Relaxed structures: CoPt

In CoPt, the spins of the Co atoms were started parallel, alternating in sign from one plane of Co to the next, or absent. The atoms, the lattice and the sizes of the moments relaxed in each state.

CoPt (P4/mmm), spins alternating (110) planes, relaxed in PBEsol (VASP):
{"group": "P4/mmm", "cell": {"a": 2.647, "c": 3.578}, "sites": [["Co", "1a", 0, 0, 0], ["Pt", "1d", 0.5, 0.5, 0.5]]}
